FeRuGa (Cm)

This crystal was modelled from Fe2Ga (Cmcm) by replacing 50% of the Fe by Ru in an ordered pattern, then rearranging the Ru and Fe atoms into a pattern of space group Cm.

We optimised the atoms and lattice with plane-wave PBEsol in our DFT code, keeping the symmetry. We then ran the hybrid HSE06 (our DFT code) on the result. For comparison we relaxed it with the machine-learned potential MACE-MPA-0.

Computing times, on virtual CPUs of a shared AMD EPYC server
Method | k-points | One run
PBEsol (our DFT code) | 7×7×6 | 3.5 min on 6 CPUs
r2SCAN (VASP) | 7×7×6 | not given
HSE06 (our DFT code) | 7×7×6 | 7.1 min on 16 CPUs
MACE-MPA-0 | n/a | under 1 s on 1 CPU
PBEsol+DMFT (w2dynamics) | 8×8×6 | not given
One run is the wall time to compute the 12-atom cell from scratch, at fixed geometry with those k-points, plus any analysis of its bands, orbitals and charges, which differs between methods. DMFT's k-points and times are for primitive cells, which can have fewer atoms, and one run covers its bands and all the iterations of its loop.

HSE06 tends to make a metal's bands too wide and its moments too large, so a GGA is often nearer to measurement. The density of states is a broadened average over interpolated bands, and can be 20% or more from the value at the Fermi level itself. Bulk FeRuGa (Cm order) was computed with parallel spins. At its relaxed geometry under PBEsol, one antiparallel start ends about 20 meV per magnetic atom lower, so the moment, gap and stability given are not the ground state's.

Monoclinic, Cm (No. 8), with a = 5.918 Å, b = 8.205 Å, c = 6.413 Å, β = 103.2°
Ru 4b (0.334, 0.256, 0.836), 2a (0.922, 0, 0.175), 2a (0.747, 0, 0.509)
Fe 2a (0.416, 0, 0.181), 4b (0.001, 0.248, 0.506), 2a (0.257, 0, 0.496)
Ga 4b (0.170, 0.252, 0.183), 2a (0.096, 0, 0.832), 2a (0.572, 0, 0.840)

At 0 K, MACE-MPA-0 finds no imaginary vibration in a supercell of 48 atoms. In PBEsol another ordering, of space group P21/m, lies 27 meV/atom lower.

Property | PBEsol | HSE06 | MACE-MPA-0
Formation energy (eV/atom) | −0.114 | n/a | −0.116
Spin moment per atom (μB) | 0.71 | 1.04 | n/a
Volume per atom (Å³) | 12.63 | n/a | 13.49
Bulk modulus (GPa) | n/a | n/a | 173
Density of states within 0.4 eV of E_F (states/eV per atom) | 0.87 | 0.37 | n/a

It has no band gap in PBEsol, and the states at the Fermi level are mainly Fe d and Ru d. It has none in HSE06 either. Dynamical mean-field theory (PBEsol+DMFT in w2dynamics; U = 6.6 eV and J = 0.82 eV on Fe d; U = 4.7 eV and J = 0.62 eV on Ru d) describes the paramagnet at 600 K. Such results depend on U and J. The paramagnet is a bad metal, in which d electrons of Fe scatter too strongly to form quasiparticles, so it has no mass enhancement. It has unscreened d moments of up to 2.0 μB.